Relaxed structures: Ba2ZrPbO6

A uniaxial stress strained Ba2ZrPbO6 along [001]. Positive strain is tensile. The atoms and the rest of the lattice relaxed, so that the only stress is the imposed one.

Ba2ZrPbO6 (P4/mmm), unstable to distortion according to a learned potential, relaxed in PW91 (SIESTA):
{"group": "P4/mmm", "cell": {"a": 4.307, "c": 8.58}, "sites": [["Ba", "2g", 0, 0, 0.2519], ["O", "2e", 0, 0.5, 0.5], ["O", "2f", 0, 0.5, 0], ["O", "2h", 0.5, 0.5, 0.2584], ["Pb", "1c", 0.5, 0.5, 0], ["Zr", "1d", 0.5, 0.5, 0.5]]}

Ba2ZrPbO6 (P4/mmm), -3% uniaxial strain along [001], relaxed in PBEsol (VASP):
{"group": "P4/mmm", "cell": {"a": 4.263, "c": 8.17}, "sites": [["Ba", "2g", 0, 0, 0.2508], ["O", "2e", 0, 0.5, 0.5], ["O", "2f", 0, 0.5, 0], ["O", "2h", 0.5, 0.5, 0.2546], ["Pb", "1c", 0.5, 0.5, 0], ["Zr", "1d", 0.5, 0.5, 0.5]]}

Ba2ZrPbO6 (P4/mmm), -3% uniaxial strain along [001], relaxed in PW91 (SIESTA):
{"group": "P4/mmm", "cell": {"a": 4.332, "c": 8.323}, "sites": [["Ba", "2g", 0, 0, 0.2514], ["O", "2e", 0, 0.5, 0.5], ["O", "2f", 0, 0.5, 0], ["O", "2h", 0.5, 0.5, 0.2568], ["Pb", "1c", 0.5, 0.5, 0], ["Zr", "1d", 0.5, 0.5, 0.5]]}

Ba2ZrPbO6 (P4/mmm), -1.5% uniaxial strain along [001], relaxed in PBEsol (VASP):
{"group": "P4/mmm", "cell": {"a": 4.247, "c": 8.297}, "sites": [["Ba", "2g", 0, 0, 0.2513], ["O", "2e", 0, 0.5, 0.5], ["O", "2f", 0, 0.5, 0], ["O", "2h", 0.5, 0.5, 0.2552], ["Pb", "1c", 0.5, 0.5, 0], ["Zr", "1d", 0.5, 0.5, 0.5]]}

Ba2ZrPbO6 (P4/mmm), -1.5% uniaxial strain along [001], relaxed in PW91 (SIESTA):
{"group": "P4/mmm", "cell": {"a": 4.32, "c": 8.452}, "sites": [["Ba", "2g", 0, 0, 0.2516], ["O", "2e", 0, 0.5, 0.5], ["O", "2f", 0, 0.5, 0], ["O", "2h", 0.5, 0.5, 0.2576], ["Pb", "1c", 0.5, 0.5, 0], ["Zr", "1d", 0.5, 0.5, 0.5]]}

Ba2ZrPbO6 (P4/mmm), +1.5% uniaxial strain along [001], relaxed in PBEsol (VASP):
{"group": "P4/mmm", "cell": {"a": 4.22, "c": 8.549}, "sites": [["Ba", "2g", 0, 0, 0.2523], ["O", "2e", 0, 0.5, 0.5], ["O", "2f", 0, 0.5, 0], ["O", "2h", 0.5, 0.5, 0.2564], ["Pb", "1c", 0.5, 0.5, 0], ["Zr", "1d", 0.5, 0.5, 0.5]]}

Ba2ZrPbO6 (P4/mmm), +1.5% uniaxial strain along [001], relaxed in PW91 (SIESTA):
{"group": "P4/mmm", "cell": {"a": 4.295, "c": 8.71}, "sites": [["Ba", "2g", 0, 0, 0.2525], ["O", "2e", 0, 0.5, 0.5], ["O", "2f", 0, 0.5, 0], ["O", "2h", 0.5, 0.5, 0.2592], ["Pb", "1c", 0.5, 0.5, 0], ["Zr", "1d", 0.5, 0.5, 0.5]]}

Ba2ZrPbO6 (P4/mmm), +3% uniaxial strain along [001], relaxed in PBEsol (VASP):
{"group": "P4/mmm", "cell": {"a": 4.208, "c": 8.676}, "sites": [["Ba", "2g", 0, 0, 0.2529], ["O", "2e", 0, 0.5, 0.5], ["O", "2f", 0, 0.5, 0], ["O", "2h", 0.5, 0.5, 0.257], ["Pb", "1c", 0.5, 0.5, 0], ["Zr", "1d", 0.5, 0.5, 0.5]]}

Ba2ZrPbO6 (P4/mmm), +3% uniaxial strain along [001], relaxed in PW91 (SIESTA):
{"group": "P4/mmm", "cell": {"a": 4.283, "c": 8.838}, "sites": [["Ba", "2g", 0, 0, 0.2533], ["O", "2e", 0, 0.5, 0.5], ["O", "2f", 0, 0.5, 0], ["O", "2h", 0.5, 0.5, 0.2601], ["Pb", "1c", 0.5, 0.5, 0], ["Zr", "1d", 0.5, 0.5, 0.5]]}

Ba2ZrPbO6 (P4/mmm), +3% uniaxial strain along [001], other dimensions held, relaxed in PBEsol (VASP):
{"group": "P4/mmm", "cell": {"a": 4.233, "c": 8.676}, "sites": [["Ba", "2g", 0, 0, 0.2529], ["O", "2e", 0, 0.5, 0.5], ["O", "2f", 0, 0.5, 0], ["O", "2h", 0.5, 0.5, 0.2572], ["Pb", "1c", 0.5, 0.5, 0], ["Zr", "1d", 0.5, 0.5, 0.5]]}

Ba2ZrPbO6 (P4/mmm), +3% uniaxial strain along [001], other dimensions held, relaxed in PW91 (SIESTA):
{"group": "P4/mmm", "cell": {"a": 4.307, "c": 8.838}, "sites": [["Ba", "2g", 0, 0, 0.2534], ["O", "2e", 0, 0.5, 0.5], ["O", "2f", 0, 0.5, 0], ["O", "2h", 0.5, 0.5, 0.2603], ["Pb", "1c", 0.5, 0.5, 0], ["Zr", "1d", 0.5, 0.5, 0.5]]}
